Crystal record: Y2ZrO5 (C2/c)

The starting structure is that of Y2HfO5 (C2/c), with Hf replaced by Zr.

Quantum ESPRESSO relaxed the cell in PBEsol, with GBRV 1.5 ultrasoft PBEsol pseudopotentials, cutoffs of 40 Ry for the orbitals and 320 Ry for the density, and Gaussian smearing of 0.02 eV. That geometry also served for the hybrid HSE06 (VASP). A copy was also relaxed with the machine-learned potential MACE-MPA-0+D3(BJ).

Computing times, on virtual CPUs of a shared server
Method | k-points | One run
PBEsol (Quantum ESPRESSO) | 6×6×4 | 3.8 min on 8 CPUs
SCAN (VASP) | 6×6×4 | not given
HSE06 (VASP) | 3×3×2 | not given
MACE-MPA-0+D3(BJ) | n/a | under 1 s on 1 CPU
One run is the wall time to compute the 16-atom cell from scratch, at fixed geometry with those k-points, plus any analysis of its bands, orbitals and charges, which differs between methods.

The HSE06 k-mesh misses a band edge, which was reached by a step of 0.11 eV along the PBEsol bands. In PBEsol, the conduction edge lies off the points of symmetry and was only roughly located, which at times puts the electron mass 10% or more off.

data_Y2ZrO5
_symmetry_space_group_name_H-M 'C2/c'
_symmetry_Int_Tables_number 15
_cell_length_a 11.718
_cell_length_b 5.488
_cell_length_c 7.624
_cell_angle_alpha 90
_cell_angle_beta 113.54
_cell_angle_gamma 90
loop_
_atom_site_label
_atom_site_fract_x
_atom_site_fract_y
_atom_site_fract_z
O1 0.0738 0.3284 0.4553
O2 0.1752 0.1534 0.1479
O3 0 0.1825 0.75
Y1 0.3614 0.0047 0.2509
Zr1 0 0 0

Y has 6 O at 2.16 to 2.54 Å; Zr has 6 O at 2.08 to 2.15 Å.

At 0 K, local-orbital PBE in the program SIESTA finds no imaginary vibration at the zone centre.

Band gap (eV): PBEsol gives 4.27, HSE06 gives 5.96
Formation energy (eV/atom): PBEsol gives −3.583, MACE-MPA-0+D3(BJ) gives −3.670
Volume per atom (Å³): PBEsol gives 14.05, MACE-MPA-0+D3(BJ) gives 14.51
Bulk modulus (GPa): MACE-MPA-0+D3(BJ) gives 142
Harmonic-mean electron mass (m_e): PBEsol gives 2.416
Highest TO phonon at Γ (cm⁻¹): MACE-MPA-0+D3(BJ) gives 666

In PBEsol the gap is indirect; the valence edge is mainly O p; the conduction edge is mainly Zr d and Y d.